Relaxed structures: ZrVSe4

In ZrVSe4, every V atom was replaced by Ti, Hf or W. Each began in the structure of ZrVSe4, and the atoms and the lattice relaxed within its symmetry.

ZrTiSe4 (P4/mmm), spin-polarized, unstable to distortion according to a learned potential, relaxed in PBEsol (GPAW):
{"group": "P4/mmm", "cell": {"a": 4.504, "c": 6.411}, "sites": [["Se", "4i", 0, 0.5, 0.2422], ["Ti", "1a", 0, 0, 0], ["Zr", "1d", 0.5, 0.5, 0.5]]}

ZrHfSe4 (P4/mmm), held on the lattice of ZrVSe4, relaxed in PBEsol (GPAW):
{"group": "P4/mmm", "cell": {"a": 4.469, "c": 6.347}, "sites": [["Hf", "1a", 0, 0, 0], ["Se", "4i", 0, 0.5, 0.2483], ["Zr", "1d", 0.5, 0.5, 0.5]]}
